Monoclinic CsRb3Sn4Bi4 from first principles

This crystal was derived from CsSnBi (P63mc) by replacing 75% of the Cs by Rb in an ordered pattern.

How was it computed?
The geometry is from r2SCAN (VASP, 450 eV cutoff) under symmetry constraints. Values from PBEsol (VASP) and the machine-learned potential PET-OMat-S+D3(BJ) follow a separate relaxation.

Computing times, on virtual CPUs of a shared AMD EPYC server
Method | k-points | One run
r2SCAN (VASP) | 6×6×6 | 3.9 min on 16 CPUs
PBEsol (VASP) | 6×6×6 | 4 min on 12 CPUs
SCAN+rVV10 (VASP) | 6×6×6 | 11 min on 6 CPUs
HSE06 (VASP) | 3×3×3 | 17 min on 16 CPUs
PET-OMat-S+D3(BJ) | n/a | under 1 s on 1 CPU
One run is the wall time to compute the 12-atom cell from scratch, at fixed geometry with those k-points, plus any analysis of its bands, orbitals and charges, which differs between methods.

Where are the atoms?
The crystal is monoclinic (Cm). Its primitive cell in POSCAR format:
CsRb3Sn4Bi4
1.0
-4.5883 0 0
0 7.9112 -0.0005
2.2941 -3.9548 -13.8619
Sn Rb Cs Bi
4 3 1 4
Direct
0.9033 0.9019 0.8067
0.3995 0.3984 0.7991
0.6483 0.6523 0.2966
0.1475 0.1458 0.2949
0.9991 0.3331 0.9982
0.5003 0.8325 0.0007
0.2484 0.9164 0.4968
0.751 0.4173 0.5021
0.8486 0.1743 0.6972
0.3501 0.6896 0.7002
0.0952 0.7608 0.1904
0.5963 0.2654 0.1927

What does the calculation predict?
Formation energy (eV/atom): r2SCAN gives −0.357, PBEsol gives −0.278, PET-OMat-S+D3(BJ) gives −0.262
Volume per atom (Å³): r2SCAN gives 41.93, PBEsol gives 40.46, PET-OMat-S+D3(BJ) gives 41.08
Bulk modulus (GPa): PET-OMat-S+D3(BJ) gives 21

What is known of its stability?
At 0 K, PET-OMat-S+D3(BJ) finds no imaginary vibration in a supercell of 48 atoms.